Relaxed structures: CdSe

In CdSe, one Se atom in 18 was replaced by P, Cl or As. All runs used one cell of 36 atoms, in which the atoms and the lattice relaxed.

P substituting for Se in CdSe (P63mc), 1 in 18, spin-polarized, relaxed in PBEsol (Quantum ESPRESSO):
{"group": "R3m", "cell": {"a": 12.878, "c": 21.073}, "sites": [["Cd", "3a", 0, 0, 0.285], ["Cd", "3a", 0, 0, 0.611], ["Cd", "3a", 0, 0, 0.944], ["Cd", "9b", 0.1047, 0.2095, 0.443], ["Cd", "9b", 0.1101, 0.555, 0.7767], ["Cd", "9b", 0.1108, 0.5554, 0.445], ["Cd", "18c", 0.0001, 0.3353, 0.9448], ["P", "3a", 0, 0, 0.4028], ["Se", "3a", 0, 0, 0.0691], ["Se", "3a", 0, 0, 0.7365], ["Se", "9b", 0.1099, 0.2198, 0.2353], ["Se", "9b", 0.1102, 0.5551, 0.5701], ["Se", "9b", 0.1106, 0.5553, 0.2358], ["Se", "18c", 0.0003, 0.3354, 0.07]]}

Cl substituting for Se in CdSe (P63mc), 1 in 18, relaxed in PBEsol (Quantum ESPRESSO):
{"group": "R3m", "cell": {"a": 12.963, "c": 21.211}, "sites": [["Cd", "3a", 0, 0, 0.2706], ["Cd", "3a", 0, 0, 0.6122], ["Cd", "3a", 0, 0, 0.9454], ["Cd", "9b", 0.0973, 0.5486, 0.1128], ["Cd", "9b", 0.1103, 0.2205, 0.1136], ["Cd", "9b", 0.111, 0.5555, 0.4437], ["Cd", "18c", 0.0032, 0.3362, 0.6108], ["Cl", "3a", 0, 0, 0.4017], ["Se", "3a", 0, 0, 0.0705], ["Se", "3a", 0, 0, 0.7362], ["Se", "9b", 0.1091, 0.5545, 0.9054], ["Se", "9b", 0.1102, 0.2204, 0.9019], ["Se", "9b", 0.1105, 0.2209, 0.5693], ["Se", "18c", 0.0012, 0.3318, 0.069]]}
